Relaxed structures: Mg2CdZnO4

In Mg2CdZnO4, every Mg atom was replaced by Cu or Sn. Each began in the structure of Mg2CdZnO4, and the atoms and the lattice relaxed within its symmetry.

Mg2CdZnO4 (P4/mmm), relaxed in LDA (SIESTA):
{"group": "P4/mmm", "cell": {"a": 4.349, "c": 4.353}, "sites": [["Cd", "1c", 0.5, 0.5, 0], ["Mg", "2e", 0, 0.5, 0.5], ["O", "1b", 0, 0, 0.5], ["O", "1d", 0.5, 0.5, 0.5], ["O", "2f", 0, 0.5, 0], ["Zn", "1a", 0, 0, 0]]}

Cu2CdZnO4 (P4/mmm), unstable to distortion according to a learned potential, relaxed in PBEsol (VASP):
{"group": "P4/mmm", "cell": {"a": 4.374, "c": 4.366}, "sites": [["Cd", "1c", 0.5, 0.5, 0], ["Cu", "2e", 0, 0.5, 0.5], ["O", "1b", 0, 0, 0.5], ["O", "1d", 0.5, 0.5, 0.5], ["O", "2f", 0, 0.5, 0], ["Zn", "1a", 0, 0, 0]]}

Sn2CdZnO4 (P4/mmm), unstable to distortion according to a learned potential, relaxed in LDA (SIESTA):
{"group": "P4/mmm", "cell": {"a": 4.767, "c": 4.728}, "sites": [["Cd", "1c", 0.5, 0.5, 0], ["O", "1b", 0, 0, 0.5], ["O", "1d", 0.5, 0.5, 0.5], ["O", "2f", 0, 0.5, 0], ["Sn", "2e", 0, 0.5, 0.5], ["Zn", "1a", 0, 0, 0]]}
